Relaxed structures: ZrSe3

Biaxial strain was applied to ZrSe3 in the (001) plane. Positive strain is tensile. The atoms and the rest of the lattice relaxed, so that the only stress is the imposed one.

ZrSe3 (P21/m), relaxed in r2SCAN+D3(BJ) (VASP):
{"group": "P2_1/m", "cell": {"a": 5.426, "b": 3.759, "c": 9.476, "beta": 97.46}, "sites": [["Se", "2e", 0.0443, 0.75, 0.8267], ["Se", "2e", 0.2628, 0.25, 0.5543], ["Se", "2e", 0.3865, 0.25, 0.1668], ["Zr", "2e", 0.2148, 0.75, 0.3432]]}

ZrSe3 (P21/m), relaxed in LDA (GPAW):
{"group": "P2_1/m", "cell": {"a": 5.266, "b": 3.673, "c": 9.233, "beta": 97.06}, "sites": [["Se", "2e", 0.054, 0.75, 0.8298], ["Se", "2e", 0.2627, 0.25, 0.5563], ["Se", "2e", 0.399, 0.25, 0.1615], ["Zr", "2e", 0.2149, 0.75, 0.3379]]}

ZrSe3 (P21/m), relaxed in vdW-DF-C09 (SIESTA):
{"group": "P2_1/m", "cell": {"a": 5.433, "b": 3.728, "c": 9.342, "beta": 97.6}, "sites": [["Se", "2e", 0.0537, 0.75, 0.8299], ["Se", "2e", 0.2637, 0.25, 0.5569], ["Se", "2e", 0.3922, 0.25, 0.1619], ["Zr", "2e", 0.2139, 0.75, 0.3401]]}

ZrSe3 (P21/m), +1% biaxial strain in the (001) plane, relaxed in r2SCAN+D3(BJ) (VASP):
{"group": "P2_1/m", "cell": {"a": 5.48, "b": 3.797, "c": 9.426, "beta": 97.55}, "sites": [["Se", "2e", 0.0414, 0.75, 0.8263], ["Se", "2e", 0.2629, 0.25, 0.5546], ["Se", "2e", 0.3849, 0.25, 0.1674], ["Zr", "2e", 0.2151, 0.75, 0.3436]]}

ZrSe3 (P21/m), +1% biaxial strain in the (001) plane, relaxed in rev-vdW-DF2 (VASP):
{"group": "P2_1/m", "cell": {"a": 5.476, "b": 3.788, "c": 9.417, "beta": 97.5}, "sites": [["Se", "2e", 0.0464, 0.75, 0.8266], ["Se", "2e", 0.2632, 0.25, 0.5558], ["Se", "2e", 0.3889, 0.25, 0.1659], ["Zr", "2e", 0.2149, 0.75, 0.3423]]}

ZrSe3 (P21/m), +2% biaxial strain in the (001) plane, relaxed in r2SCAN+D3(BJ) (VASP):
{"group": "P2_1/m", "cell": {"a": 5.534, "b": 3.834, "c": 9.374, "beta": 97.6}, "sites": [["Se", "2e", 0.0383, 0.75, 0.8257], ["Se", "2e", 0.263, 0.25, 0.5549], ["Se", "2e", 0.3836, 0.25, 0.1678], ["Zr", "2e", 0.2156, 0.75, 0.344]]}

ZrSe3 (P21/m), +2% biaxial strain in the (001) plane, relaxed in rev-vdW-DF2 (VASP):
{"group": "P2_1/m", "cell": {"a": 5.53, "b": 3.825, "c": 9.367, "beta": 97.55}, "sites": [["Se", "2e", 0.0431, 0.75, 0.826], ["Se", "2e", 0.2633, 0.25, 0.5562], ["Se", "2e", 0.3875, 0.25, 0.1665], ["Zr", "2e", 0.2154, 0.75, 0.3428]]}

ZrSe3 (P21/m), +3% biaxial strain in the (001) plane, relaxed in r2SCAN+D3(BJ) (VASP):
{"group": "P2_1/m", "cell": {"a": 5.588, "b": 3.872, "c": 9.322, "beta": 97.67}, "sites": [["Se", "2e", 0.0355, 0.75, 0.8252], ["Se", "2e", 0.2631, 0.25, 0.5553], ["Se", "2e", 0.3821, 0.25, 0.1681], ["Zr", "2e", 0.2161, 0.75, 0.3444]]}

ZrSe3 (P21/m), +3% biaxial strain in the (001) plane, relaxed in rev-vdW-DF2 (VASP):
{"group": "P2_1/m", "cell": {"a": 5.584, "b": 3.863, "c": 9.314, "beta": 97.6}, "sites": [["Se", "2e", 0.0399, 0.75, 0.8254], ["Se", "2e", 0.2634, 0.25, 0.5566], ["Se", "2e", 0.386, 0.25, 0.167], ["Zr", "2e", 0.2159, 0.75, 0.3432]]}

ZrSe3 (P21/m), +3% biaxial strain in the (001) plane, relaxed in LDA (GPAW):
{"group": "P2_1/m", "cell": {"a": 5.424, "b": 3.783, "c": 9.107, "beta": 97.38}, "sites": [["Se", "2e", 0.0436, 0.75, 0.8273], ["Se", "2e", 0.2632, 0.25, 0.5575], ["Se", "2e", 0.3912, 0.25, 0.1648], ["Zr", "2e", 0.2158, 0.75, 0.3411]]}

ZrSe3 (P21/m), +3% biaxial strain in the (001) plane, relaxed in vdW-DF-C09 (SIESTA):
{"group": "P2_1/m", "cell": {"a": 5.596, "b": 3.838, "c": 9.197, "beta": 97.88}, "sites": [["Se", "2e", 0.0448, 0.75, 0.8277], ["Se", "2e", 0.2642, 0.25, 0.5582], ["Se", "2e", 0.3857, 0.25, 0.1634], ["Zr", "2e", 0.2152, 0.75, 0.3421]]}

ZrSe3 (P21/m), +3% biaxial strain in the (001) plane, other dimensions held, relaxed in r2SCAN+D3(BJ) (VASP):
{"group": "P2_1/m", "cell": {"a": 5.588, "b": 3.872, "c": 9.479, "beta": 97.71}, "sites": [["Se", "2e", 0.0353, 0.75, 0.8224], ["Se", "2e", 0.2628, 0.25, 0.554], ["Se", "2e", 0.3829, 0.25, 0.1733], ["Zr", "2e", 0.2155, 0.75, 0.3462]]}

ZrSe3 (P21/m), +3% biaxial strain in the (001) plane, other dimensions held, relaxed in rev-vdW-DF2 (VASP):
{"group": "P2_1/m", "cell": {"a": 5.584, "b": 3.863, "c": 9.47, "beta": 97.65}, "sites": [["Se", "2e", 0.0398, 0.75, 0.8226], ["Se", "2e", 0.2631, 0.25, 0.5553], ["Se", "2e", 0.3866, 0.25, 0.1719], ["Zr", "2e", 0.2154, 0.75, 0.3451]]}
